Orthorhombic PtCu5Al6 from first principles

PtCu5Al6 was built from PtNi5Al6 (Cmmm) by replacing Ni by Cu.

Structure relaxed by r2SCAN in the program VASP. Relaxed separately: the machine-learned potential MACE-MPA-0.

Computing times, on virtual CPUs of a shared Intel Xeon server
Method | k-points | One run
r2SCAN (VASP) | 9×9×6 | 5.9 min on 16 CPUs
MACE-MPA-0 | n/a | under 1 s on 1 CPU
One run is the wall time to compute the 12-atom cell from scratch, at fixed geometry with those k-points, plus any analysis of its bands, orbitals and charges, which differs between methods.

The density of states is a broadened average over interpolated bands, and can be 20% or more from the value at the Fermi level itself.

data_PtCu5Al6
_symmetry_space_group_name_H-M 'Cmmm'
_symmetry_Int_Tables_number 65
_cell_length_a 4.212
_cell_length_b 12.593
_cell_length_c 5.947
_cell_angle_alpha 90
_cell_angle_beta 90
_cell_angle_gamma 90
loop_
_atom_site_label
_atom_site_fract_x
_atom_site_fract_y
_atom_site_fract_z
Al1 0 0.5 0.2437
Al2 0 0.169 0.2479
Cu1 0 0 0
Cu2 0 0.3337 0
Cu3 0 0.3313 0.5
Pt1 0 0 0.5

At 0 K, MACE-MPA-0 finds it unstable, with imaginary vibration at the zone centre (down to 66i cm⁻¹).

Property | Method and value
Formation energy (eV/atom) | r2SCAN gives −0.356, MACE-MPA-0 gives −0.317
Volume per atom (Å³) | r2SCAN gives 13.14, MACE-MPA-0 gives 13.48
Density of states within 0.4 eV of E_F (states/eV per atom) | r2SCAN gives 0.21

It has no band gap in r2SCAN. The force field EAM has no result, as it relaxes the crystal to another structure.